Relaxed structures: TaVIr2O8

Biaxial strain was applied to TaVIr2O8 in the (001) plane. Positive strain is tensile. Indices refer to the conventional cell of the ordered crystal (Immm). The atoms and the rest of the lattice relaxed, so that the only stress is the imposed one.

TaVIr2O8 (Immm), spin-polarized, relaxed in N12 (VASP):
{"group": "Immm", "cell": {"a": 6.088, "b": 6.441, "c": 6.481}, "sites": [["Ir", "4f", 0.248, 0.5, 0], ["O", "4g", 0, 0.2972, 0], ["O", "4h", 0, 0.1958, 0.5], ["O", "8m", 0.2465, 0, 0.1927], ["Ta", "2b", 0, 0.5, 0.5], ["V", "2a", 0, 0, 0]]}

TaVIr2O8 (Immm), spin-polarized, relaxed in HISS (our DFT code):
{"group": "Immm", "cell": {"a": 6.137, "b": 6.404, "c": 6.46}, "sites": [["Ir", "4f", 0.2487, 0.5, 0], ["O", "4g", 0, 0.2958, 0], ["O", "4h", 0, 0.1944, 0.5], ["O", "8m", 0.2495, 0, 0.1923], ["Ta", "2b", 0, 0.5, 0.5], ["V", "2a", 0, 0, 0]]}

TaVIr2O8 (Immm), -1% biaxial strain in the (001) plane, spin-polarized, relaxed in r2SCAN (our DFT code):
{"group": "Immm", "cell": {"a": 6.123, "b": 6.381, "c": 6.528}, "sites": [["Ir", "4f", 0.2479, 0.5, 0], ["O", "4g", 0, 0.2976, 0], ["O", "4h", 0, 0.1931, 0.5], ["O", "8m", 0.2491, 0.5, 0.3058], ["Ta", "2b", 0, 0.5, 0.5], ["V", "2a", 0, 0, 0]]}

TaVIr2O8 (Immm), -1% biaxial strain in the (001) plane, spin-polarized, relaxed in PBEsol (our DFT code):
{"group": "Immm", "cell": {"a": 6.079, "b": 6.372, "c": 6.509}, "sites": [["Ir", "4f", 0.2477, 0.5, 0], ["O", "4g", 0, 0.2975, 0], ["O", "4h", 0, 0.193, 0.5], ["O", "8m", 0.2479, 0, 0.1947], ["Ta", "2b", 0, 0.5, 0.5], ["V", "2a", 0, 0, 0]]}

TaVIr2O8 (Immm), -1% biaxial strain in the (001) plane, spin-polarized, relaxed in N12 (VASP) (doubtful):
{"group": "Immm", "cell": {"a": 6.027, "b": 6.377, "c": 6.509}, "sites": [["Ir", "4f", 0.2477, 0.5, 0], ["O", "4g", 0, 0.2961, 0], ["O", "4h", 0, 0.1957, 0.5], ["O", "8m", 0.2464, 0, 0.1939], ["Ta", "2b", 0, 0.5, 0.5], ["V", "2a", 0, 0, 0]]}

TaVIr2O8 (Immm), -1% biaxial strain in the (001) plane, spin-polarized, relaxed in HSE06 (our DFT code) (doubtful):
{"group": "Immm", "cell": {"a": 6.098, "b": 6.364, "c": 6.508}, "sites": [["Ir", "4f", 0.2482, 0.5, 0], ["O", "4g", 0, 0.2966, 0], ["O", "4h", 0, 0.1935, 0.5], ["O", "8m", 0.25, 0, 0.1936], ["Ta", "2b", 0, 0.5, 0.5], ["V", "2a", 0, 0, 0]]}

TaVIr2O8 (Immm), -1% biaxial strain in the (001) plane, spin-polarized, relaxed in HISS (our DFT code) (doubtful):
{"group": "Immm", "cell": {"a": 6.076, "b": 6.34, "c": 6.485}, "sites": [["Ir", "4f", 0.2484, 0.5, 0], ["O", "4g", 0, 0.2949, 0], ["O", "4h", 0, 0.1943, 0.5], ["O", "8m", 0.2495, 0, 0.1933], ["Ta", "2b", 0, 0.5, 0.5], ["V", "2a", 0, 0, 0]]}

TaVIr2O8 (Immm), -0.5% biaxial strain in the (001) plane, spin-polarized, relaxed in r2SCAN (our DFT code):
{"group": "Immm", "cell": {"a": 6.154, "b": 6.414, "c": 6.514}, "sites": [["Ir", "4f", 0.248, 0.5, 0], ["O", "4g", 0, 0.2982, 0], ["O", "4h", 0, 0.1932, 0.5], ["O", "8m", 0.2491, 0.5, 0.3063], ["Ta", "2b", 0, 0.5, 0.5], ["V", "2a", 0, 0, 0]]}

TaVIr2O8 (Immm), -0.5% biaxial strain in the (001) plane, spin-polarized, relaxed in PBEsol (our DFT code):
{"group": "Immm", "cell": {"a": 6.11, "b": 6.404, "c": 6.496}, "sites": [["Ir", "4f", 0.2478, 0.5, 0], ["O", "4g", 0, 0.2982, 0], ["O", "4h", 0, 0.193, 0.5], ["O", "8m", 0.248, 0, 0.1942], ["Ta", "2b", 0, 0.5, 0.5], ["V", "2a", 0, 0, 0]]}

TaVIr2O8 (Immm), -0.5% biaxial strain in the (001) plane, spin-polarized, relaxed in N12 (VASP):
{"group": "Immm", "cell": {"a": 6.058, "b": 6.409, "c": 6.495}, "sites": [["Ir", "4f", 0.2478, 0.5, 0], ["O", "4g", 0, 0.2966, 0], ["O", "4h", 0, 0.1956, 0.5], ["O", "8m", 0.2464, 0, 0.1932], ["Ta", "2b", 0, 0.5, 0.5], ["V", "2a", 0, 0, 0]]}

TaVIr2O8 (Immm), -0.5% biaxial strain in the (001) plane, spin-polarized, relaxed in HSE06 (our DFT code):
{"group": "Immm", "cell": {"a": 6.129, "b": 6.396, "c": 6.495}, "sites": [["Ir", "4f", 0.2483, 0.5, 0], ["O", "4g", 0, 0.2972, 0], ["O", "4h", 0, 0.1936, 0.5], ["O", "8m", 0.25, 0.5, 0.3069], ["Ta", "2b", 0, 0.5, 0.5], ["V", "2a", 0, 0, 0]]}

TaVIr2O8 (Immm), -0.5% biaxial strain in the (001) plane, spin-polarized, relaxed in HISS (our DFT code):
{"group": "Immm", "cell": {"a": 6.107, "b": 6.372, "c": 6.472}, "sites": [["Ir", "4f", 0.2486, 0.5, 0], ["O", "4g", 0, 0.2954, 0], ["O", "4h", 0, 0.1944, 0.5], ["O", "8m", 0.2495, 0, 0.1928], ["Ta", "2b", 0, 0.5, 0.5], ["V", "2a", 0, 0, 0]]}

TaVIr2O8 (Immm), +0.5% biaxial strain in the (001) plane, spin-polarized, relaxed in r2SCAN (our DFT code):
{"group": "Immm", "cell": {"a": 6.216, "b": 6.478, "c": 6.489}, "sites": [["Ir", "4f", 0.2482, 0.5, 0], ["O", "4g", 0, 0.2996, 0], ["O", "4h", 0, 0.1932, 0.5], ["O", "8m", 0.2489, 0.5, 0.3073], ["Ta", "2b", 0, 0.5, 0.5], ["V", "2a", 0, 0, 0]]}

TaVIr2O8 (Immm), +0.5% biaxial strain in the (001) plane, spin-polarized, relaxed in PBEsol (our DFT code):
{"group": "Immm", "cell": {"a": 6.172, "b": 6.468, "c": 6.468}, "sites": [["Ir", "4f", 0.2481, 0, 0.5], ["O", "4i", 0, 0, 0.2996], ["O", "4j", 0, 0.5, 0.193], ["O", "8n", 0.2483, 0.1932, 0], ["Ta", "2b", 0, 0.5, 0.5], ["V", "2a", 0, 0, 0]]}

TaVIr2O8 (Immm), +0.5% biaxial strain in the (001) plane, spin-polarized, relaxed in N12 (VASP):
{"group": "Immm", "cell": {"a": 6.119, "b": 6.467, "c": 6.473}, "sites": [["Ir", "4f", 0.2482, 0, 0.5], ["O", "4i", 0, 0, 0.2979], ["O", "4j", 0, 0.5, 0.1958], ["O", "8n", 0.2465, 0.1921, 0], ["Ta", "2b", 0, 0.5, 0.5], ["V", "2a", 0, 0, 0]]}

TaVIr2O8 (Immm), +0.5% biaxial strain in the (001) plane, spin-polarized, relaxed in HSE06 (our DFT code):
{"group": "Immm", "cell": {"a": 6.19, "b": 6.461, "c": 6.47}, "sites": [["Ir", "4f", 0.2485, 0.5, 0], ["O", "4g", 0, 0.2984, 0], ["O", "4h", 0, 0.1936, 0.5], ["O", "8m", 0.2499, 0.5, 0.3079], ["Ta", "2b", 0, 0.5, 0.5], ["V", "2a", 0, 0, 0]]}

TaVIr2O8 (Immm), +0.5% biaxial strain in the (001) plane, spin-polarized, relaxed in HISS (our DFT code):
{"group": "Immm", "cell": {"a": 6.168, "b": 6.436, "c": 6.447}, "sites": [["Ir", "4f", 0.2488, 0.5, 0], ["O", "4g", 0, 0.2963, 0], ["O", "4h", 0, 0.1945, 0.5], ["O", "8m", 0.2496, 0, 0.1918], ["Ta", "2b", 0, 0.5, 0.5], ["V", "2a", 0, 0, 0]]}

TaVIr2O8 (Immm), +1% biaxial strain in the (001) plane, spin-polarized, relaxed in r2SCAN (our DFT code):
{"group": "Immm", "cell": {"a": 6.247, "b": 6.476, "c": 6.51}, "sites": [["Ir", "4f", 0.2483, 0, 0.5], ["O", "4i", 0, 0, 0.3003], ["O", "4j", 0, 0.5, 0.1933], ["O", "8n", 0.2488, 0.3078, 0.5], ["Ta", "2b", 0, 0.5, 0.5], ["V", "2a", 0, 0, 0]]}

TaVIr2O8 (Immm), +1% biaxial strain in the (001) plane, spin-polarized, relaxed in PBEsol (our DFT code):
{"group": "Immm", "cell": {"a": 6.202, "b": 6.455, "c": 6.5}, "sites": [["Ir", "4f", 0.2483, 0, 0.5], ["O", "4i", 0, 0, 0.3004], ["O", "4j", 0, 0.5, 0.193], ["O", "8n", 0.2484, 0.1927, 0], ["Ta", "2b", 0, 0.5, 0.5], ["V", "2a", 0, 0, 0]]}

TaVIr2O8 (Immm), +1% biaxial strain in the (001) plane, spin-polarized, relaxed in N12 (VASP):
{"group": "Immm", "cell": {"a": 6.149, "b": 6.454, "c": 6.506}, "sites": [["Ir", "4f", 0.2483, 0, 0.5], ["O", "4i", 0, 0, 0.2985], ["O", "4j", 0, 0.5, 0.1959], ["O", "8n", 0.2466, 0.1916, 0], ["Ta", "2b", 0, 0.5, 0.5], ["V", "2a", 0, 0, 0]]}

TaVIr2O8 (Immm), +1% biaxial strain in the (001) plane, spin-polarized, relaxed in HSE06 (our DFT code):
{"group": "Immm", "cell": {"a": 6.221, "b": 6.458, "c": 6.493}, "sites": [["Ir", "4f", 0.2485, 0, 0.5], ["O", "4i", 0, 0, 0.2991], ["O", "4j", 0, 0.5, 0.1936], ["O", "8n", 0.2499, 0.3084, 0.5], ["Ta", "2b", 0, 0.5, 0.5], ["V", "2a", 0, 0, 0]]}

TaVIr2O8 (Immm), +1% biaxial strain in the (001) plane, spin-polarized, relaxed in HISS (our DFT code):
{"group": "Immm", "cell": {"a": 6.199, "b": 6.434, "c": 6.468}, "sites": [["Ir", "4f", 0.2489, 0, 0.5], ["O", "4i", 0, 0, 0.2968], ["O", "4j", 0, 0.5, 0.1946], ["O", "8n", 0.2496, 0.1913, 0], ["Ta", "2b", 0, 0.5, 0.5], ["V", "2a", 0, 0, 0]]}

TaVIr2O8 (Immm), +1% biaxial strain in the (001) plane, other dimensions held, spin-polarized, relaxed in r2SCAN (our DFT code):
{"group": "Immm", "cell": {"a": 6.247, "b": 6.501, "c": 6.51}, "sites": [["Ir", "4f", 0.2482, 0, 0.5], ["O", "4i", 0, 0, 0.3002], ["O", "4j", 0, 0.5, 0.1932], ["O", "8n", 0.2485, 0.3076, 0.5], ["Ta", "2b", 0, 0.5, 0.5], ["V", "2a", 0, 0, 0]]}

TaVIr2O8 (Immm), +1% biaxial strain in the (001) plane, other dimensions held, spin-polarized, relaxed in PBEsol (our DFT code):
{"group": "Immm", "cell": {"a": 6.202, "b": 6.482, "c": 6.5}, "sites": [["Ir", "4f", 0.2482, 0, 0.5], ["O", "4i", 0, 0, 0.3003], ["O", "4j", 0, 0.5, 0.1929], ["O", "8n", 0.2488, 0.193, 0], ["Ta", "2b", 0, 0.5, 0.5], ["V", "2a", 0, 0, 0]]}

TaVIr2O8 (Immm), +1% biaxial strain in the (001) plane, other dimensions held, spin-polarized, relaxed in N12 (VASP):
{"group": "Immm", "cell": {"a": 6.149, "b": 6.481, "c": 6.506}, "sites": [["Ir", "4f", 0.2482, 0, 0.5], ["O", "4i", 0, 0, 0.2984], ["O", "4j", 0, 0.5, 0.1959], ["O", "8n", 0.2469, 0.1918, 0], ["Ta", "2b", 0, 0.5, 0.5], ["V", "2a", 0, 0, 0]]}

TaVIr2O8 (Immm), +1% biaxial strain in the (001) plane, other dimensions held, spin-polarized, relaxed in HSE06 (our DFT code):
{"group": "Immm", "cell": {"a": 6.221, "b": 6.483, "c": 6.493}, "sites": [["Ir", "4f", 0.2485, 0, 0.5], ["O", "4i", 0, 0, 0.299], ["O", "4j", 0, 0.5, 0.1936], ["O", "8n", 0.2496, 0.3083, 0.5], ["Ta", "2b", 0, 0.5, 0.5], ["V", "2a", 0, 0, 0]]}

TaVIr2O8 (Immm), +1% biaxial strain in the (001) plane, other dimensions held, spin-polarized, relaxed in HISS (our DFT code):
{"group": "Immm", "cell": {"a": 6.199, "b": 6.46, "c": 6.468}, "sites": [["Ir", "4f", 0.2488, 0, 0.5], ["O", "4i", 0, 0, 0.2967], ["O", "4j", 0, 0.5, 0.1945], ["O", "8n", 0.2498, 0.1915, 0], ["Ta", "2b", 0, 0.5, 0.5], ["V", "2a", 0, 0, 0]]}
